Relaxed structures: PdSb2

In PdSb2, every Pd atom was replaced by Zn or Ga. Each began in the structure of PdSb2, and the atoms and the lattice relaxed within its symmetry.

PdSb2 (Pa-3), relaxed in LDA (GPAW):
{"group": "Pa-3", "cell": {"a": 6.402}, "sites": [["Pd", "4a", 0, 0, 0], ["Sb", "8c", 0.1273, 0.6273, 0.8727]]}

PdSb2 (Pa-3), relaxed in optB88-vdW (CP2K):
{"group": "Pa-3", "cell": {"a": 6.66}, "sites": [["Pd", "4a", 0, 0, 0], ["Sb", "8c", 0.126, 0.626, 0.874]]}

ZnSb2 (Pa-3), relaxed in PBE (VASP):
{"group": "Pa-3", "cell": {"a": 6.736}, "sites": [["Sb", "8c", 0.1249, 0.6249, 0.8751], ["Zn", "4a", 0, 0, 0]]}

GaSb2 (Pa-3), relaxed in PBE (VASP):
{"group": "Pa-3", "cell": {"a": 6.879}, "sites": [["Ga", "4a", 0, 0, 0], ["Sb", "8c", 0.1204, 0.6204, 0.8796]]}

GaSb2 (Pa-3), relaxed in LDA (GPAW):
{"group": "Pa-3", "cell": {"a": 6.69}, "sites": [["Ga", "4a", 0, 0, 0], ["Sb", "8c", 0.1214, 0.6214, 0.8786]]}

GaSb2 (Pa-3), relaxed in r2SCAN (VASP):
{"group": "Pa-3", "cell": {"a": 6.826}, "sites": [["Ga", "4a", 0, 0, 0], ["Sb", "8c", 0.1195, 0.6195, 0.8805]]}

GaSb2 (Pa-3), relaxed in optB88-vdW (CP2K):
{"group": "Pa-3", "cell": {"a": 6.985}, "sites": [["Ga", "4a", 0, 0, 0], ["Sb", "8c", 0.1194, 0.6194, 0.8806]]}
